Relaxed structures: TaVO5

One point defect at a time was put into TaVO5: O vacancy (site 1 of 4); V vacancy; H interstitial. The perfect cell has 28 atoms. Its lattice was held, and the atoms relaxed.

A neutral O vacancy (site 1 of 4) in TaVO5 (Pnma), 28-atom cell, spin-polarized, relaxed in r2SCAN (VASP):
27
Lattice="0 5.5599 0 0 0 6.9845 11.9157 0 0" pbc="T T T"
O 5.929 0 0.147
O 5.929 2.78 0.147
V 1.758 4.17 0.069
O 8.413 1.39 0.341
O 1.281 0.039 0.92
O 1.281 2.741 0.92
Ta 6.739 1.39 1.201
Ta 0.912 1.39 2.378
O 5.033 1.39 2.38
O 7.359 0.004 2.543
O 7.359 2.775 2.543
O 11.846 0.026 3.245
O 11.846 2.754 3.245
O 2.446 1.39 3.385
V 7.753 4.17 3.414
O 9.461 4.17 3.662
V 4.19 1.39 3.824
Ta 11.238 4.17 4.444
O 4.532 2.784 4.707
O 4.532 5.555 4.707
O 6.925 4.17 4.928
O 1.05 4.17 5.498
O 10.588 2.855 5.783
O 10.588 5.485 5.783
Ta 5.289 4.17 6.039
V 9.99 1.39 6.447
O 3.458 4.17 6.87

A neutral O vacancy (site 1 of 4) in TaVO5 (Pnma), 28-atom cell, spin-polarized, relaxed in PBEsol (VASP):
27
Lattice="0 5.5568 0 0 0 6.9874 11.9143 0 0" pbc="T T T"
O 5.95 0.005 0.114
O 5.95 2.774 0.114
V 1.752 4.168 0.09
O 8.461 1.389 0.31
O 1.261 0.037 0.947
O 1.261 2.741 0.947
Ta 6.721 1.389 1.193
Ta 0.901 1.389 2.368
O 5.101 1.389 2.392
O 7.42 0.001 2.481
O 7.42 2.777 2.481
O 11.835 0.028 3.281
O 2.461 1.389 3.33
O 11.835 2.75 3.281
V 7.758 4.168 3.385
O 9.451 4.168 3.737
V 4.189 1.389 3.815
Ta 11.242 4.168 4.446
O 4.493 0.001 4.718
O 4.493 2.778 4.718
O 6.849 4.168 4.847
O 1.001 4.168 5.539
O 10.572 2.817 5.818
O 10.572 5.518 5.818
Ta 5.263 4.168 6.016
V 10.04 1.389 6.553
O 3.453 4.168 6.873

A neutral V vacancy in TaVO5 (Pnma), 28-atom cell, spin-polarized, relaxed in r2SCAN (VASP) (doubtful: the cell, or its vacuum, may be too small for this result):
27
Lattice="0 5.5599 0 0 0 6.9845 11.9157 0 0" pbc="T T T"
O 8.346 1.39 0.032
V 1.868 4.17 0.144
Ta 6.658 1.39 1.022
O 11.165 1.39 1.055
O 1.674 2.801 1.1
O 1.674 5.539 1.1
Ta 0.663 1.39 2.075
O 5.08 1.39 2.208
O 7.566 2.787 2.326
O 7.566 5.552 2.326
V 7.884 4.17 3.233
O 2.51 1.39 3.314
O 0.066 0.03 3.428
O 0.066 2.75 3.428
V 4.137 1.39 3.652
O 9.535 4.17 3.914
Ta 11.382 4.17 4.349
O 4.545 2.791 4.55
O 6.905 4.17 4.632
O 4.545 5.548 4.55
Ta 5.294 4.17 5.759
O 0.601 4.17 5.902
O 3.452 4.17 6.559
O 9.862 3.554 6.729
O 9.862 4.786 6.729
O 5.96 2.793 6.938
O 5.96 5.547 6.938

A neutral V vacancy in TaVO5 (Pnma), 28-atom cell, spin-polarized, relaxed in PBEsol (VASP) (doubtful: the cell, or its vacuum, may be too small for this result):
27
Lattice="0 5.5568 0 0 0 6.9874 11.9143 0 0" pbc="T T T"
O 8.386 1.389 0.112
V 1.868 4.168 0.165
Ta 6.688 1.389 1.022
O 11.119 1.389 1.122
O 1.629 2.797 1.109
O 1.629 5.538 1.109
Ta 0.656 1.389 2.117
O 5.095 1.389 2.221
O 7.544 2.785 2.335
O 7.544 5.55 2.335
V 7.871 4.168 3.236
O 2.511 1.389 3.277
O 0.066 0.03 3.469
O 0.066 2.748 3.469
V 4.138 1.389 3.647
O 9.531 4.168 3.871
Ta 11.363 4.168 4.386
O 4.522 2.79 4.561
O 6.892 4.168 4.635
O 4.522 5.545 4.561
Ta 5.283 4.168 5.763
O 0.64 4.168 5.9
O 9.904 3.546 6.571
O 3.469 4.168 6.615
O 9.904 4.789 6.571
O 5.982 2.791 6.929
O 5.982 5.545 6.929

A neutral H interstitial in TaVO5 (Pnma), 28-atom cell, spin-polarized, relaxed in r2SCAN (VASP):
29
Lattice="0 5.5599 0 0 0 6.9845 11.9157 0 0" pbc="T T T"
O 8.443 1.39 0.17
V 1.893 4.17 0.2
O 1.511 0.005 1.085
Ta 6.712 1.39 1.09
O 1.511 2.775 1.085
O 11.034 1.39 1.238
O 5.095 1.39 2.246
O 7.489 0 2.376
Ta 0.747 1.39 2.381
O 7.489 2.78 2.376
H 3.509 4.17 2.514
O 2.486 1.39 3.29
V 7.854 4.17 3.273
O 0.053 2.781 3.483
O 0.053 5.559 3.483
V 4.168 1.39 3.689
O 9.532 4.17 3.676
O 4.542 0.006 4.592
O 4.542 2.774 4.592
Ta 11.272 4.17 4.584
O 6.931 4.17 4.719
O 0.976 4.17 5.735
O 10.501 0 5.873
O 10.501 2.78 5.873
Ta 5.316 4.17 5.875
V 10.127 1.39 6.768
O 3.57 4.17 6.768
O 6.009 2.781 6.979
O 6.009 5.558 6.979

A neutral H interstitial in TaVO5 (Pnma), 28-atom cell, spin-polarized, relaxed in PBEsol (VASP):
29
Lattice="0 5.5568 0 0 0 6.9874 11.9143 0 0" pbc="T T T"
O 8.452 1.389 0.181
V 1.894 4.168 0.206
O 1.518 0.005 1.092
Ta 6.717 1.389 1.091
O 1.518 2.773 1.092
O 11.051 1.389 1.229
O 5.114 1.389 2.256
Ta 0.752 1.389 2.381
O 7.497 2.779 2.369
O 7.497 5.556 2.369
H 3.439 4.168 2.528
O 2.495 1.389 3.278
V 7.853 4.168 3.27
O 0.056 2.779 3.487
O 0.056 5.556 3.487
V 4.173 1.389 3.69
O 9.527 4.168 3.69
O 4.537 0.005 4.595
O 4.537 2.774 4.595
Ta 11.269 4.168 4.591
O 6.915 4.168 4.706
O 0.963 4.168 5.753
O 10.497 0.001 5.871
O 10.497 2.778 5.871
Ta 5.312 4.168 5.872
V 10.132 1.389 6.769
O 3.566 4.168 6.761
O 6.012 2.78 6.978
O 6.012 5.556 6.978
